Computed properties of PbCaCu2Se4 (P4/mmm)

This crystal was modelled from SrCaCu2O4 (P4/mmm; itself made from CaCuO2 by substitution) by replacing O by Se, then replacing Sr by Pb.

How was it computed?
Structure relaxed by PBE in the program VASP. Relaxed separately: the machine-learned potential MACE-MPA-0.

Computing times, on virtual CPUs of a shared server
Method | k-points | One run
PBE (VASP) | 8×8×5 | 3 min on 2 CPUs
r2SCAN (VASP) | 8×8×5 | 10 min on 2 CPUs
MACE-MPA-0 | n/a | under 1 s on 1 CPU
One run is the wall time to compute the 8-atom cell from scratch, at fixed geometry with those k-points, plus any analysis of its bands, orbitals and charges, which differs between methods.

The density of states is a broadened average over interpolated bands, and can be 20% or more from the value at the Fermi level itself. The k-mesh alone can make changes of about 3% in the density of states, so its trend here is hardly resolved.

What does the calculation predict?
Formation energy (eV/atom): PBE gives −0.549, MACE-MPA-0 gives −0.560
Volume per atom (Å³): PBE gives 24.04, MACE-MPA-0 gives 24.02
Density of states at E_F (states/eV per atom): PBE gives 0.32
Highest phonon at Γ (cm⁻¹): MACE-MPA-0 gives 200

It has no band gap in PBE, and the states at the Fermi level are mainly Se p.

What is known of its stability?
At 0 K, local-orbital PBE in the program CP2K finds no imaginary vibration at the zone centre, though MACE-MPA-0 finds almost no stiffness against one strain.

Where are the atoms?
The crystal is tetragonal (P4/mmm). Its primitive cell in fractional coordinates:
a, b, c = 4.876, 4.876, 8.088 Å; α, β, γ = 90°, 90°, 90°
Se 0.5 0 0.7408
Se 0 0.5 0.7408
Se 0.5 0 0.2592
Se 0 0.5 0.2592
Ca 0.5 0.5 0.5
Cu 0 0 0.6983
Cu 0 0 0.3017
Pb 0.5 0.5 0